Relaxed structures: Ga4PAs3

The amount of Te in Ga4PAs3 was varied, by putting it in place of one As atom (site 1 of 3) in cells of 32 and 16 atoms. In each cell the atoms and the lattice relaxed.

Te substituting for As (site 1 of 3) in Ga4PAs3 (R3m), 8.33% Te, relaxed in PBEsol (VASP):
{"group": "R3m", "cell": {"a": 8.0, "c": 39.17}, "sites": [["As", "3a", 0, 0, 0.3106], ["As", "3a", 0, 0, 0.8143], ["As", "9b", 0.0055, 0.5028, 0.3104], ["As", "9b", 0.167, 0.3339, 0.1484], ["As", "9b", 0.1684, 0.3368, 0.3953], ["Ga", "3a", 0, 0, 0.2474], ["Ga", "3a", 0, 0, 0.503], ["Ga", "3a", 0, 0, 0.7519], ["Ga", "3a", 0, 0, 0.9929], ["Ga", "9b", 0.0007, 0.5003, 0.2473], ["Ga", "9b", 0.0014, 0.5007, 0.5025], ["Ga", "9b", 0.0028, 0.5014, 0.9988], ["Ga", "9b", 0.1791, 0.3581, 0.0863], ["P", "3a", 0, 0, 0.5629], ["P", "9b", 0, 0.5, 0.5628], ["Te", "3a", 0, 0, 0.0617]]}

Te substituting for As (site 1 of 3) in Ga4PAs3 (R3m), 16.7% Te, relaxed in PBEsol (VASP):
16
Lattice="1.9915 -3.4493 0 -1.9915 -3.4493 0 0 -2.2995 -26.7369" pbc="T T T"
Ga 0 -2.3 -26.315
As 0 -4.599 -25.538
Ga 0 -4.599 -23.047
P 0 -6.899 -22.354
Ga 0 -6.899 -19.985
As 0 -2.3 -19.159
Ga 0 -2.3 -16.707
As 0 -4.599 -15.881
Ga 0 -4.599 -13.432
As 0 -6.899 -12.603
Ga 0 -6.899 -10.15
P 0 -2.3 -9.411
Ga 0 -2.3 -7.065
As 0 -4.599 -6.211
Ga 0 -4.599 -3.742
Te 0 -6.899 -2.349
